Crystal record: MgHgZn2O4 (P3m1)

MgHgZn2O4 was derived from MgCdZn2O4 (P3m1; itself made from ZnO by substitution) by replacing Cd by Hg.

VASP relaxed the cell in PBE, with PBE PAW potentials (O, Mg, Zn, Hg), a 520 eV cutoff, Gaussian smearing of 0.02 eV. That geometry also served for the hybrid HSE06 (VASP). A copy was also relaxed with the machine-learned potential MACE-MPA-0.

Computing times, on virtual CPUs of a shared server
Method | k-points | One run
PBE (VASP) | 9×9×3 | 60 s on 1 CPU
r2SCAN (VASP) | 9×9×3 | 6.9 min on 1 CPU
HSE06 (VASP) | 5×5×1 | 6.4 min on 1 CPU
MACE-MPA-0 | n/a | under 1 s on 1 CPU
One run is the wall time to compute the 8-atom cell from scratch, at fixed geometry with those k-points, plus any analysis of its bands, orbitals and charges, which differs between methods.

Spin-orbit coupling is left out of the properties listed below, though the crystal holds Hg.

The crystal is trigonal (P3m1). Its primitive cell in POSCAR format:
MgHgZn2O4
1.0
3.346 0 0
-1.673 2.8978 0
0 0 11.2457
O Mg Zn Hg
4 1 2 1
Direct
0 0 0.4667
0.6667 0.3333 0.1572
0 0 0.9249
0.6667 0.3333 0.6973
0 0 0.7486
0.6667 0.3333 0.9826
0.6667 0.3333 0.5202
0 0 0.263

Property | Method and value
Band gap (eV) | PBE gives 0.00, HSE06 gives 0.93
Formation energy (eV/atom) | PBE gives −1.388, MACE-MPA-0 gives −1.516
Volume per atom (Å³) | PBE gives 13.63, MACE-MPA-0 gives 13.66
Bulk modulus (GPa) | PBE gives 108, MACE-MPA-0 gives 103
Shear modulus (GPa) | PBE gives 29, MACE-MPA-0 gives 17
Debye temperature from elasticity (K) | PBE gives 300, MACE-MPA-0 gives 230

It has no band gap in PBE. LDA in the program GPAW disagrees on the volume per atom, giving 12.44 Å³.

At 0 K, PBE finds no imaginary vibration at the zone centre, though local-orbital PBEsol in the program SIESTA finds it unstable, with imaginary vibration at the zone centre (down to 37i cm⁻¹).